Relaxed structures: La2YO3

In La2YO3, every Y atom was replaced by Er or Lu. Each began in the structure of La2YO3, and the atoms and the lattice relaxed within its symmetry.

La2YO3 (P-3m1), relaxed in WC (GPAW):
{"group": "P-3m1", "cell": {"a": 3.488, "c": 8.823}, "sites": [["La", "2d", "1/3", "2/3", 0.3294], ["O", "1b", 0, 0, 0.5], ["O", "2d", "1/3", "2/3", 0.8653], ["Y", "1a", 0, 0, 0]]}

La2YO3 (P-3m1), relaxed in TM (VASP):
{"group": "P-3m1", "cell": {"a": 3.516, "c": 8.87}, "sites": [["La", "2d", "1/3", "2/3", 0.33], ["O", "1b", 0, 0, 0.5], ["O", "2d", "1/3", "2/3", 0.8652], ["Y", "1a", 0, 0, 0]]}

La2LuO3 (P-3m1), relaxed in PBEsol (VASP):
{"group": "P-3m1", "cell": {"a": 3.437, "c": 8.864}, "sites": [["La", "2d", "1/3", "2/3", 0.3278], ["Lu", "1a", 0, 0, 0], ["O", "1b", 0, 0, 0.5], ["O", "2d", "1/3", "2/3", 0.8714]]}

La2LuO3 (P-3m1), relaxed in WC (GPAW):
{"group": "P-3m1", "cell": {"a": 3.439, "c": 8.895}, "sites": [["La", "2d", "1/3", "2/3", 0.3274], ["Lu", "1a", 0, 0, 0], ["O", "1b", 0, 0, 0.5], ["O", "2d", "1/3", "2/3", 0.8724]]}

La2LuO3 (P-3m1), relaxed in TM (VASP):
{"group": "P-3m1", "cell": {"a": 3.46, "c": 8.948}, "sites": [["La", "2d", "1/3", "2/3", 0.3273], ["Lu", "1a", 0, 0, 0], ["O", "1b", 0, 0, 0.5], ["O", "2d", "1/3", "2/3", 0.8725]]}
